Relaxed structures from a DFT study of Hf on Mg's site in MgAl2O4 (Fd-3m)

They can include metastable forms and reference structures, such as a clean host or a free molecule. Learned potentials proposed many of the starting structures, and made any amorphous part.

A periodic cell (Al24HfMg11O48, charge +2), relaxed in HSE06:
84
Lattice="-8.0847 -4.0424 4.0424 -4.0424 4.0424 8.0847 -4.0424 8.0847 -4.0424" pbc="T T T"
Al -4.048 5.99 -2.014
O -5.94 6.181 -1.917
O -9.997 3.929 -0.11
O -4.142 6.184 -0.127
O -5.94 7.976 -0.124
Al -2.089 2.026 -0.012
Al -8.015 4.034 -0.01
Al -6.053 6.064 -0.006
O -3.942 1.905 0.112
O -6.156 4.159 0.106
O -7.984 5.95 0.109
Mg -7.071 1.009 1.009
Hf -11.114 5.051 1.007
Mg -7.073 9.094 1.005
O -3.938 0.117 1.9
O -10.22 1.917 1.903
O -2.11 1.901 1.898
O -7.986 4.164 1.897
O -6.154 5.953 1.899
Al -2.085 -0.008 2.023
Al -4.05 2.027 2.022
Al -6.048 4.037 2.022
Al -8.013 6.071 2.024
O -8.193 -0.122 2.137
O -5.958 2.133 2.131
O -12.233 3.93 2.127
O -4.145 3.925 2.123
O -9.995 6.174 2.126
O -8.202 7.964 2.126
Mg -5.041 -0.992 3.008
Mg -9.077 3.023 3.046
Mg -5.042 7.063 3.029
O -8.194 -1.91 3.928
O -9.986 -0.122 3.93
O -4.151 2.129 3.93
O -5.949 3.939 3.925
O -8.206 6.165 3.916
O -9.997 7.963 3.921
Al -8.092 0.067 4.031
Al -6.057 2.032 4.032
Al -4.047 4.037 4.028
Al -8.085 8.071 4.038
Al -12.133 4.034 4.108
O -10.225 4.164 4.136
O -12.013 5.95 4.138
Al -10.098 6.071 4.11
O -6.181 0.092 4.156
O -7.966 1.92 4.156
O -6.174 8.169 4.152
O -7.967 10 4.156
Mg -7.073 5.049 5.05
Mg -11.117 9.094 5.05
Mg -11.114 1.009 5.051
O -7.966 0.092 5.941
O -6.181 1.918 5.942
O -7.971 8.169 5.948
O -12.017 4.159 5.967
O -3.923 4.157 5.968
O -10.224 5.954 5.969
Al -6.056 0.065 6.066
Al -8.091 2.032 6.065
Al -10.1 4.037 6.075
Al -12.128 6.064 6.07
Al -6.059 8.071 6.064
O -9.992 2.133 6.164
O -8.196 3.939 6.174
O -14.04 6.18 6.182
O -5.94 6.164 6.182
O -12.247 7.976 6.182
Mg -9.114 -0.991 7.081
Mg -5.069 3.017 7.053
Mg -9.093 7.063 7.081
O -8.193 2.13 7.971
O -9.999 3.925 7.977
O -12.249 6.184 7.981
Al -10.101 2.027 8.072
Al -8.094 4.038 8.076
Al -14.137 5.991 8.075
O -10.222 0.118 8.185
O -12.01 1.904 8.18
O -6.153 4.158 8.2
Al -10.1 -0.008 10.038
O -10.224 1.901 10.012
Al -12.134 2.026 10.034

A periodic cell (Al24HfMg11O48, charge +1, net moment 1 μB), relaxed in HSE06:
84
Lattice="-8.0847 -4.0424 4.0424 -4.0424 4.0424 8.0847 -4.0424 8.0847 -4.0424" pbc="T T T"
Al -4.038 6.015 -2.024
O -5.952 6.168 -1.913
O -10.033 3.849 -0.073
O -4.148 6.172 -0.112
O -5.925 7.982 -0.135
Al -2.095 2.035 -0.022
Al -8.066 4.033 0.007
Al -6.049 6.059 -0.011
O -3.954 1.898 0.108
O -6.172 4.149 0.116
O -7.961 5.956 0.119
Mg -7.065 1.007 0.996
Hf -11.114 5.272 1.009
Mg -7.056 9.092 0.995
O -3.933 0.097 1.9
O -10.21 1.883 1.913
O -2.138 1.901 1.895
O -7.983 4.169 1.914
O -6.148 5.952 1.905
Al -2.037 -0.015 2.009
Al -4.05 2.007 2.023
Al -6.055 4.033 2.019
Al -8.007 6.086 2.037
O -8.199 -0.104 2.113
O -5.959 2.121 2.134
O -12.195 3.849 2.089
O -4.153 3.914 2.127
O -8.178 7.987 2.133
O -9.927 6.239 2.196
Mg -5.046 -1.025 3.019
Mg -9.098 3.025 3.025
Mg -5.04 7.076 3.023
O -8.26 -1.853 3.862
O -10.009 -0.104 3.924
O -4.157 2.118 3.931
O -5.95 3.927 3.925
O -8.182 6.181 3.941
O -9.989 7.987 3.945
Al -8.111 0.071 4.011
Al -6.058 2.023 4.032
Al -4.043 4.028 4.03
Al -8.075 8.082 4.047
Al -12.115 4.034 4.056
O -10.208 4.169 4.14
Al -10.086 6.085 4.115
O -6.168 8.175 4.149
O -7.974 9.969 4.149
O -6.186 0.08 4.161
O -7.971 1.921 4.152
O -12.003 5.956 4.162
Mg -7.074 5.038 5.049
Mg -11.127 1.006 5.057
Mg -11.128 9.092 5.067
O -7.961 0.08 5.936
O -6.177 1.922 5.945
O -12.006 4.149 5.951
O -3.936 4.16 5.958
O -10.217 5.952 5.974
O -7.974 8.175 5.954
Al -6.035 0.074 6.087
Al -8.09 2.023 6.064
Al -10.102 4.033 6.068
Al -12.133 6.059 6.073
Al -6.069 8.079 6.054
O -9.989 2.121 6.164
O -8.197 3.927 6.173
O -14.035 6.168 6.17
O -5.963 6.175 6.159
O -12.258 7.982 6.197
Mg -9.104 -1.025 7.076
Mg -5.047 3.019 7.076
Mg -9.099 7.076 7.082
O -8.191 2.118 7.965
O -9.996 3.914 7.97
O -12.235 6.171 7.974
Al -10.1 2.007 8.072
Al -8.092 4.027 8.08
Al -14.147 6.015 8.085
O -10.222 0.097 8.19
O -12.015 1.898 8.169
O -6.164 4.16 8.186
O -10.227 1.901 9.984
Al -12.144 2.035 10.028
Al -10.114 -0.015 10.086

A periodic cell (Al24HfMg11O48, net moment 2 μB), relaxed in HSE06:
84
Lattice="-8.0847 -4.0424 4.0424 -4.0424 4.0424 8.0847 -4.0424 8.0847 -4.0424" pbc="T T T"
Al -2.023 4.04 -2.018
Al -4.037 6.063 -2.034
O -5.957 6.156 -1.908
O -9.981 3.811 -0.16
O -4.136 6.183 -0.117
O -5.935 7.983 -0.114
Al -2.088 2.018 -0.007
Al -8.044 4.047 -0.019
Al -6.031 6.071 -0.014
O -3.966 1.898 0.112
O -6.154 4.151 0.117
O -7.901 5.971 0.114
Mg -7.064 1.003 1.01
Hf -10.887 5.274 0.971
Mg -7.065 9.108 0.976
O -3.971 0.086 1.922
O -10.202 1.89 1.904
O -2.171 1.899 1.908
O -7.989 4.188 1.899
O -6.132 5.956 1.915
Al -2.048 -0.015 2.016
Al -4.063 2.002 2.026
Al -6.054 4.046 2.013
Al -7.988 6.113 2.034
O -8.188 -0.118 2.132
O -5.97 2.146 2.126
O -12.293 3.885 2.098
O -4.157 3.924 2.121
O -8.157 8.017 2.143
O -9.885 6.296 2.258
Mg -9.116 3.051 3.011
Mg -5.028 7.087 3.022
Mg -5.113 -1.066 3.077
O -8.322 -1.917 3.898
O -10.005 -0.104 3.93
O -4.166 2.143 3.929
O -5.96 3.944 3.92
Al -8.091 0.034 4.029
Al -6.076 2.054 4.033
Al -4.044 4.036 4.023
Al -12.118 4.055 4.019
O -8.157 6.204 3.953
O -9.971 8.023 3.957
Al -10.072 6.104 4.119
Al -8.066 8.103 4.056
O -7.957 9.99 4.144
O -6.171 0.187 4.158
O -7.993 1.935 4.151
O -10.204 4.181 4.153
O -11.99 5.971 4.151
O -6.154 8.181 4.152
Mg -11.125 1.008 5.049
Mg -7.076 5.043 5.057
Mg -11.131 9.115 5.055
O -7.952 0.103 5.941
O -3.929 4.149 5.944
O -12.003 4.159 5.94
O -6.183 1.96 5.961
O -10.207 5.964 5.972
O -7.965 8.199 5.956
Al -6.024 0.103 6.083
Al -8.097 2.036 6.055
Al -10.108 4.04 6.059
Al -12.122 6.059 6.059
O -14.015 6.155 6.142
O -10.001 2.127 6.158
O -8.21 3.937 6.173
O -5.971 6.179 6.155
O -12.23 7.976 6.169
Mg -9.089 -1.039 7.041
Mg -5.044 3.049 7.095
Mg -9.085 7.087 7.077
O -8.207 2.121 7.954
O -10.011 3.921 7.96
O -12.212 6.167 7.965
Al -10.111 2.008 8.056
Al -8.109 4.026 8.093
Al -14.128 6.01 8.071
O -10.219 0.086 8.16
O -12.025 1.896 8.172
O -6.212 4.143 8.189
O -10.223 1.892 9.927
Al -10.094 -0.019 10.054
Al -12.139 2.02 10.066

A periodic cell (Al24HfMg11O48), relaxed in HSE06:
84
Lattice="-8.0847 -4.0424 4.0424 -4.0424 4.0424 8.0847 -4.0424 8.0847 -4.0424" pbc="T T T"
Al -4.027 6.095 -2.053
Al -2.019 4.016 -2.004
O -5.954 6.17 -1.921
O -9.865 3.844 -0.193
O -4.122 6.221 -0.16
O -5.954 7.984 -0.115
Al -2.096 2.006 0.02
Al -7.966 4.019 -0.043
Al -6.035 6.09 -0.027
O -3.983 1.902 0.119
O -6.121 4.172 0.101
O -7.944 5.95 0.117
Mg -7.071 0.983 1.044
Hf -10.783 5.068 0.994
Mg -7.067 9.127 0.979
O -4.005 0.09 1.931
O -10.182 1.847 1.898
O -2.215 1.91 1.931
O -7.954 4.189 1.885
O -6.12 5.971 1.895
Al -2.102 0.001 2.015
Al -4.087 2.015 2.034
O -12.373 4.002 2.048
Al -6.045 4.057 2.019
Al -7.968 6.119 2.039
O -5.981 2.16 2.129
O -4.164 3.944 2.125
O -8.148 8.021 2.138
O -8.174 -0.162 2.174
O -9.874 6.28 2.198
Mg -9.148 3.078 2.991
Mg -5.013 7.081 3.026
Mg -5.153 -1.06 3.085
O -10.017 -0.116 3.941
O -4.183 2.155 3.938
O -5.965 3.955 3.928
O -8.15 6.201 3.942
O -9.961 8.014 3.933
O -8.341 -1.98 4.021
Al -6.1 2.064 4.039
Al -4.052 4.044 4.035
Al -12.117 4.079 3.999
Al -8.059 8.108 4.047
Al -8.097 -0.005 4.067
O -11.984 5.976 4.113
Al -10.061 6.088 4.094
O -6.146 8.174 4.148
O -7.929 10.023 4.138
O -6.179 0.201 4.162
O -8.015 1.935 4.151
O -10.201 4.177 4.197
Mg -11.135 1.023 5.032
Mg -11.116 9.123 5.026
Mg -7.081 5.044 5.071
O -12.019 4.17 5.927
O -7.969 8.208 5.94
O -7.958 0.113 5.959
O -6.192 1.964 5.966
O -3.909 4.139 5.973
O -10.206 5.974 5.956
Al -12.106 6.059 6.04
Al -6.028 0.097 6.066
Al -8.11 2.039 6.052
Al -10.117 4.044 6.065
O -14 6.164 6.148
O -12.192 7.965 6.141
O -10.021 2.128 6.167
O -8.222 3.94 6.179
O -5.965 6.162 6.183
Mg -9.111 -1.026 7.032
Mg -5.066 3.059 7.102
Mg -9.075 7.084 7.059
O -8.222 2.123 7.952
O -10.031 3.926 7.961
O -12.18 6.151 7.958
Al -10.126 2.013 8.056
Al -8.134 4.028 8.094
Al -14.088 5.995 8.073
O -10.226 0.084 8.159
O -12.035 1.891 8.2
O -6.257 4.134 8.193
O -10.207 1.891 9.915
Al -10.066 -0.01 10.027
Al -12.124 1.99 10.134

A periodic cell (Al24HfMg11O48, charge +2), relaxed in DD-RSH-CAM:
84
Lattice="-8.0847 -4.0424 4.0424 -4.0424 4.0424 8.0847 -4.0424 8.0847 -4.0424" pbc="T T T"
Al -4.048 5.993 -2.014
O -5.936 6.185 -1.914
O -10.002 3.934 -0.105
O -4.145 6.188 -0.131
O -5.936 7.972 -0.128
Al -2.086 2.026 -0.011
Al -8.017 4.034 -0.01
Al -6.052 6.064 -0.005
O -3.935 1.903 0.114
O -6.163 4.161 0.108
O -7.981 5.947 0.112
Mg -7.07 1.009 1.009
Hf -11.114 5.052 1.008
Mg -7.073 9.095 1.005
O -3.93 0.121 1.896
O -10.224 1.914 1.899
O -2.112 1.899 1.895
O -7.984 4.167 1.894
O -6.161 5.951 1.896
Al -2.082 -0.007 2.023
Al -4.05 2.027 2.021
Al -6.047 4.037 2.021
Al -8.016 6.07 2.024
O -8.196 -0.126 2.141
O -5.954 2.137 2.134
O -12.229 3.935 2.122
O -4.149 3.922 2.127
O -10 6.169 2.122
O -8.206 7.96 2.13
Mg -5.038 -0.989 3.006
Mg -9.074 3.02 3.049
Mg -5.042 7.063 3.029
O -8.189 -1.915 3.933
O -9.982 -0.126 3.926
O -4.155 2.133 3.925
O -5.945 3.935 3.922
O -8.21 6.168 3.913
O -9.993 7.959 3.917
Al -8.091 0.063 4.031
Al -6.057 2.032 4.032
Al -4.047 4.038 4.027
Al -8.085 8.071 4.038
Al -12.132 4.034 4.106
O -10.228 4.167 4.139
O -12.01 5.947 4.141
Al -10.098 6.07 4.108
O -6.184 0.094 4.159
O -7.963 1.912 4.159
O -6.177 8.177 4.155
O -7.963 9.997 4.159
Mg -7.072 5.048 5.05
Mg -11.118 9.095 5.049
Mg -11.113 1.009 5.052
O -7.963 0.094 5.938
O -6.184 1.91 5.938
O -7.967 8.177 5.945
O -12.014 4.162 5.96
O -3.92 4.16 5.966
O -10.227 5.951 5.962
Al -6.057 0.061 6.065
Al -8.091 2.032 6.065
Al -10.1 4.037 6.075
Al -12.128 6.063 6.071
Al -6.059 8.07 6.063
O -9.988 2.137 6.168
O -8.2 3.935 6.178
O -14.036 6.184 6.186
O -5.936 6.167 6.186
O -12.251 7.972 6.186
Mg -9.117 -0.989 7.084
Mg -5.072 3.014 7.05
Mg -9.094 7.064 7.081
O -8.197 2.134 7.967
O -9.995 3.922 7.974
O -12.253 6.188 7.977
Al -10.102 2.027 8.071
Al -8.095 4.039 8.076
Al -14.137 5.994 8.075
O -10.226 0.121 8.193
O -12.008 1.902 8.187
O -6.156 4.161 8.202
Al -10.1 -0.007 10.041
O -10.228 1.898 10.01
Al -12.134 2.025 10.037

A periodic cell (Al24HfMg11O48, charge +1, net moment 1 μB), relaxed in DD-RSH-CAM:
84
Lattice="-8.0847 -4.0424 4.0424 -4.0424 4.0424 8.0847 -4.0424 8.0847 -4.0424" pbc="T T T"
Al -4.039 6.022 -2.023
O -5.954 6.171 -1.907
O -10.017 3.848 -0.088
O -4.155 6.173 -0.111
O -5.928 7.977 -0.134
Al -2.093 2.036 -0.024
Al -8.061 4.029 0.003
Al -6.052 6.057 -0.01
O -3.947 1.898 0.109
O -6.174 4.151 0.12
O -7.963 5.95 0.123
Mg -7.066 1.007 0.996
Hf -11.114 5.263 1.009
Mg -7.06 9.093 0.998
O -3.928 0.105 1.894
O -10.215 1.885 1.908
O -2.137 1.899 1.892
O -7.979 4.17 1.909
O -6.156 5.949 1.905
Al -2.04 -0.016 2.013
Al -4.048 2.011 2.021
Al -6.054 4.033 2.02
Al -8.009 6.084 2.038
O -8.204 -0.107 2.118
O -5.953 2.124 2.137
O -12.211 3.848 2.105
O -4.156 3.913 2.132
O -8.182 7.983 2.138
O -9.925 6.235 2.198
Mg -5.039 -1.019 3.013
Mg -9.095 3.022 3.028
Mg -5.043 7.078 3.025
O -8.263 -1.855 3.86
O -10.004 -0.107 3.919
O -4.159 2.123 3.927
O -5.947 3.921 3.922
O -8.183 6.187 3.939
O -9.984 7.983 3.94
Al -8.11 0.064 4.012
Al -6.057 2.021 4.031
Al -4.045 4.03 4.031
Al -8.074 8.086 4.048
Al -12.119 4.03 4.061
O -10.214 4.17 4.144
Al -10.085 6.084 4.113
O -6.188 0.078 4.163
O -7.967 1.909 4.156
O -12 5.951 4.16
O -6.172 8.185 4.152
O -7.97 9.971 4.152
Mg -7.074 5.04 5.049
Mg -11.126 1.006 5.056
Mg -11.124 9.093 5.063
O -7.96 0.078 5.935
O -6.181 1.91 5.942
O -12.002 4.151 5.948
O -3.932 4.163 5.955
O -10.218 5.948 5.966
O -7.971 8.185 5.95
Al -6.036 0.066 6.086
Al -8.091 2.021 6.065
Al -10.102 4.033 6.068
Al -12.132 6.058 6.071
Al -6.07 8.084 6.053
O -9.986 2.124 6.17
O -8.2 3.921 6.175
O -14.029 6.172 6.169
O -5.962 6.183 6.16
O -12.257 7.978 6.194
Mg -9.11 -1.02 7.083
Mg -5.05 3.018 7.073
Mg -9.098 7.077 7.08
O -8.196 2.123 7.963
O -9.991 3.913 7.966
O -12.234 6.173 7.967
Al -10.101 2.011 8.075
Al -8.091 4.03 8.078
Al -14.145 6.022 8.084
O -10.228 0.105 8.194
O -12.013 1.898 8.176
O -6.167 4.163 8.191
O -10.23 1.899 9.985
Al -12.146 2.035 10.03
Al -10.11 -0.015 10.082

A periodic cell (Al24HfMg11O48, net moment 2 μB), relaxed in DD-RSH-CAM:
84
Lattice="-8.0847 -4.0424 4.0424 -4.0424 4.0424 8.0847 -4.0424 8.0847 -4.0424" pbc="T T T"
Al -2.024 4.046 -2.021
Al -4.039 6.07 -2.028
O -5.955 6.16 -1.903
O -9.971 3.811 -0.171
O -4.145 6.179 -0.11
O -5.938 7.977 -0.109
Al -2.076 2.021 -0.011
Al -8.042 4.04 -0.023
Al -6.035 6.068 -0.011
O -3.951 1.9 0.114
O -6.159 4.148 0.122
O -7.889 5.96 0.119
Hf -10.905 5.26 0.946
Mg -7.058 1.005 1.007
Mg -7.07 9.105 0.981
O -3.958 0.094 1.918
O -10.207 1.895 1.901
O -2.166 1.899 1.904
O -7.99 4.185 1.894
O -6.143 5.949 1.918
Al -2.039 -0.013 2.022
Al -4.058 2.005 2.027
Al -6.053 4.043 2.015
Al -7.996 6.106 2.035
O -8.193 -0.113 2.13
O -5.962 2.149 2.131
O -12.293 3.883 2.127
O -4.16 3.923 2.127
O -8.167 8.007 2.145
O -9.899 6.28 2.259
Mg -9.107 3.04 3.02
Mg -5.035 7.088 3.023
Mg -5.114 -1.07 3.084
O -8.324 -1.903 3.883
O -10.005 -0.099 3.922
O -4.165 2.149 3.925
O -5.956 3.936 3.919
Al -8.092 0.038 4.025
Al -6.071 2.051 4.035
Al -12.125 4.046 4.03
Al -4.044 4.039 4.024
O -8.164 6.207 3.951
O -9.97 8.016 3.953
Al -10.074 6.101 4.115
Al -8.069 8.104 4.055
O -6.174 0.199 4.161
O -7.988 1.929 4.16
O -10.21 4.178 4.153
O -11.99 5.961 4.15
O -6.161 8.199 4.152
O -7.956 9.989 4.15
Mg -11.123 1.009 5.053
Mg -7.075 5.048 5.054
Mg -11.126 9.117 5.053
O -7.953 0.098 5.937
O -11.997 4.161 5.939
O -3.928 4.156 5.942
O -6.184 1.947 5.964
O -10.208 5.961 5.961
O -7.963 8.209 5.952
Al -6.029 0.093 6.081
Al -8.093 2.034 6.058
Al -10.104 4.041 6.06
Al -12.122 6.059 6.057
O -14.01 6.156 6.138
O -9.994 2.131 6.165
O -8.209 3.932 6.175
O -5.972 6.19 6.152
O -12.229 7.972 6.166
Mg -9.097 -1.032 7.053
Mg -5.046 3.047 7.092
Mg -9.084 7.085 7.076
O -8.208 2.127 7.95
O -10 3.921 7.955
O -12.211 6.164 7.956
Al -10.111 2.012 8.059
Al -8.103 4.029 8.094
Al -14.128 6.022 8.069
O -10.225 0.094 8.166
O -12.025 1.898 8.171
O -6.209 4.148 8.195
O -10.228 1.891 9.917
Al -10.093 -0.018 10.051
Al -12.143 2.026 10.06

A periodic cell (Al24HfMg11O48), relaxed in DD-RSH-CAM:
84
Lattice="-8.0847 -4.0424 4.0424 -4.0424 4.0424 8.0847 -4.0424 8.0847 -4.0424" pbc="T T T"
Al -2.022 4.021 -2.005
Al -4.035 6.089 -2.047
O -5.958 6.171 -1.913
O -9.863 3.843 -0.195
O -4.132 6.219 -0.157
O -5.957 7.977 -0.114
Al -2.087 2.01 0.016
Al -7.97 4.017 -0.043
Al -6.043 6.089 -0.025
O -3.972 1.903 0.119
O -6.132 4.172 0.104
O -7.949 5.944 0.123
Mg -7.066 0.986 1.038
Hf -10.78 5.069 0.992
Mg -7.069 9.126 0.983
O -3.991 0.098 1.923
O -10.191 1.848 1.896
O -2.212 1.909 1.924
O -7.954 4.189 1.883
O -6.13 5.965 1.895
Al -2.093 0.003 2.015
Al -4.079 2.017 2.031
Al -6.046 4.053 2.02
Al -7.972 6.117 2.042
O -5.971 2.16 2.132
O -4.169 3.942 2.127
O -12.377 3.987 2.067
O -8.152 8.016 2.143
O -8.178 -0.159 2.172
O -9.871 6.279 2.203
Mg -9.148 3.072 2.997
Mg -5.019 7.081 3.026
Mg -5.147 -1.053 3.077
O -10.016 -0.112 3.934
O -4.18 2.16 3.932
O -5.96 3.947 3.925
O -8.155 6.204 3.941
O -9.959 8.009 3.93
O -8.345 -1.965 4.003
Al -6.094 2.059 4.038
Al -4.051 4.045 4.033
Al -12.124 4.072 4.009
Al -8.061 8.107 4.048
Al -8.099 0 4.063
O -11.983 5.967 4.119
Al -10.063 6.086 4.094
O -6.152 8.183 4.149
O -7.931 10.019 4.147
O -6.182 0.203 4.165
O -8.005 1.932 4.158
O -10.208 4.177 4.2
Mg -11.131 1.024 5.035
Mg -11.117 9.12 5.027
Mg -7.079 5.045 5.067
O -12.014 4.172 5.93
O -7.969 8.209 5.936
O -7.957 0.115 5.952
O -6.191 1.955 5.964
O -3.908 4.148 5.967
O -10.21 5.971 5.951
Al -12.106 6.058 6.042
Al -6.03 0.093 6.066
Al -8.106 2.039 6.054
Al -10.113 4.043 6.064
O -12.196 7.96 6.144
O -10.014 2.131 6.172
O -8.222 3.936 6.18
O -13.997 6.168 6.15
O -5.966 6.171 6.179
Mg -9.11 -1.024 7.035
Mg -5.065 3.059 7.098
Mg -9.078 7.083 7.061
O -8.221 2.128 7.949
O -10.02 3.924 7.957
O -12.186 6.153 7.955
Al -10.122 2.015 8.058
Al -8.125 4.031 8.091
Al -14.092 5.998 8.074
O -10.228 0.089 8.165
O -12.029 1.889 8.196
O -6.253 4.14 8.196
O -10.212 1.89 9.912
Al -10.067 -0.009 10.028
Al -12.129 1.996 10.124
